Relaxed structures: GaSb

Superlattices of GaSb and AlSb were built with (0001) interfaces. Each has n planes of Ga and then n of Al, and n was varied. Each stands free: its atoms and lattice relaxed, so the two kinds of layer share one in-plane lattice. The two pure crystals are given unstrained, in the same structure.

AlGaSb2 (P3m1), 1 + 1 superlattice, relaxed in r2SCAN (VASP):
{"group": "P3m1", "cell": {"a": 4.341, "c": 7.161}, "sites": [["Al", "1a", 0, 0, 0.5001], ["Ga", "1c", "2/3", "1/3", 0.9989], ["Sb", "1a", 0, 0, 0.1247], ["Sb", "1c", "2/3", "1/3", 0.6264]]}

AlGaSb2 (P3m1), 1 + 1 superlattice, relaxed in PBEsol (VASP):
{"group": "P3m1", "cell": {"a": 4.328, "c": 7.134}, "sites": [["Al", "1a", 0, 0, 0.5001], ["Ga", "1c", "2/3", "1/3", 0.9991], ["Sb", "1a", 0, 0, 0.1242], ["Sb", "1c", "2/3", "1/3", 0.6268]]}

AlGaSb2 (P3m1), 1 + 1 superlattice, relaxed in WC (GPAW):
{"group": "P3m1", "cell": {"a": 4.324, "c": 7.125}, "sites": [["Al", "1a", 0, 0, 0.5002], ["Ga", "1c", "2/3", "1/3", 0.999], ["Sb", "1a", 0, 0, 0.1247], ["Sb", "1c", "2/3", "1/3", 0.6263]]}

AlGaSb2 (P3m1), 2 + 2 superlattice, relaxed in r2SCAN (VASP):
{"group": "P3m1", "cell": {"a": 4.341, "c": 14.316}, "sites": [["Al", "1a", 0, 0, 0.2492], ["Al", "1c", "2/3", "1/3", 0.5006], ["Ga", "1a", 0, 0, 0.7503], ["Ga", "1c", "2/3", "1/3", 0.9988], ["Sb", "1a", 0, 0, 0.0616], ["Sb", "1a", 0, 0, 0.564], ["Sb", "1c", "2/3", "1/3", 0.313], ["Sb", "1c", "2/3", "1/3", 0.8126]]}

AlGaSb2 (P3m1), 2 + 2 superlattice, relaxed in PBEsol (VASP):
{"group": "P3m1", "cell": {"a": 4.328, "c": 14.262}, "sites": [["Al", "1a", 0, 0, 0.2491], ["Al", "1c", "2/3", "1/3", 0.5007], ["Ga", "1a", 0, 0, 0.7505], ["Ga", "1c", "2/3", "1/3", 0.9988], ["Sb", "1a", 0, 0, 0.0613], ["Sb", "1a", 0, 0, 0.5643], ["Sb", "1c", "2/3", "1/3", 0.313], ["Sb", "1c", "2/3", "1/3", 0.8126]]}

AlGaSb2 (P3m1), 4 + 4 superlattice, relaxed in r2SCAN (VASP):
{"group": "P3m1", "cell": {"a": 4.341, "c": 28.631}, "sites": [["Al", "1a", 0, 0, 0.1239], ["Al", "1a", 0, 0, 0.3752], ["Al", "1c", "2/3", "1/3", 0.2496], ["Al", "1c", "2/3", "1/3", 0.5009], ["Ga", "1a", 0, 0, 0.6258], ["Ga", "1a", 0, 0, 0.8745], ["Ga", "1c", "2/3", "1/3", 0.7502], ["Ga", "1c", "2/3", "1/3", 0.9987], ["Sb", "1a", 0, 0, 0.0302], ["Sb", "1a", 0, 0, 0.2815], ["Sb", "1a", 0, 0, 0.5326], ["Sb", "1a", 0, 0, 0.7814], ["Sb", "1c", "2/3", "1/3", 0.1558], ["Sb", "1c", "2/3", "1/3", 0.4072], ["Sb", "1c", "2/3", "1/3", 0.657], ["Sb", "1c", "2/3", "1/3", 0.9056]]}

AlGaSb2 (P3m1), 4 + 4 superlattice, relaxed in PBEsol (VASP):
{"group": "P3m1", "cell": {"a": 4.328, "c": 28.522}, "sites": [["Al", "1a", 0, 0, 0.1238], ["Al", "1a", 0, 0, 0.3753], ["Al", "1c", "2/3", "1/3", 0.2495], ["Al", "1c", "2/3", "1/3", 0.5011], ["Ga", "1a", 0, 0, 0.626], ["Ga", "1a", 0, 0, 0.8745], ["Ga", "1c", "2/3", "1/3", 0.7503], ["Ga", "1c", "2/3", "1/3", 0.9986], ["Sb", "1a", 0, 0, 0.0299], ["Sb", "1a", 0, 0, 0.2815], ["Sb", "1a", 0, 0, 0.5329], ["Sb", "1a", 0, 0, 0.7813], ["Sb", "1c", "2/3", "1/3", 0.1557], ["Sb", "1c", "2/3", "1/3", 0.4073], ["Sb", "1c", "2/3", "1/3", 0.6571], ["Sb", "1c", "2/3", "1/3", 0.9055]]}
